Crystal record: Ga8Te3Se3S2 (Cm)

The starting structure is that of GaSe (P6_3/mmc), with 3/8 of the Se replaced by Te and 1/4 of the Se replaced by S in one ordered arrangement.

GPAW relaxed the cell in PBE+D3(BJ), with GPAW's PBE PAW data sets, plane waves to 450 eV, Gaussian smearing of 0.02 eV, D3(BJ) dispersion. That geometry also served for the hybrid HSE06@PBE (GPAW). A copy was also relaxed with the machine-learned potential SevenNet-0+D3(BJ).

Computing times, on virtual CPUs of a shared server
Method | k-points | One run
PBE+D3(BJ) (GPAW) | 7×4×7 | 8.3 min on 8 CPUs
HSE06@PBE (GPAW) | 4×2×4 | 19 min on 4 CPUs
SevenNet-0+D3(BJ) | n/a | under 1 s on 1 CPU
One run is the wall time to compute the 16-atom cell from scratch, at fixed geometry with those k-points, plus any analysis of its bands, orbitals and charges, which differs between methods.

Spin-orbit coupling is left out of the properties listed below, though the crystal holds Te. The formation energy's elemental references include the S8 molecule.

Monoclinic, Cm (No. 8), with a = 33.068 Å, b = 3.858 Å, c = 6.641 Å, β = 99.9°
S 2a (0.6956, 0, 0.017), 2a (0.8042, 0, 0.484)
Ga 2a (0.0909, 0, 0.753), 2a (0.8350, 0, 0.187), 2a (0.9100, 0, 0.236), 2a (0.1660, 0, 0.825), 2a (0.5911, 0, 0.267), 2a (0.3344, 0, 0.668), 2a (0.4096, 0, 0.744), 2a (0.6664, 0, 0.323)
Se 2a (0.4453, 0, 0.103), 2a (0.0550, 0, 0.394), 2a (0.2024, 0, 0.520)
Te 2a (0.2925, 0, 0.977), 2a (0.5488, 0, 0.891), 2a (0.9526, 0, 0.611)

Method | Band gap (eV) | Formation energy (eV/atom) | Volume per atom (Å³) | Bulk modulus (GPa)
PBE+D3(BJ) | 0.65 | −0.485 | 26.08 | n/a
HSE06@PBE | 1.28 | n/a | n/a | n/a
SevenNet-0+D3(BJ) | n/a | −0.504 | 25.95 | 27

In PBE+D3(BJ) the gap is direct.

At 0 K, SevenNet-0+D3(BJ) finds no imaginary vibration in a supercell of 64 atoms.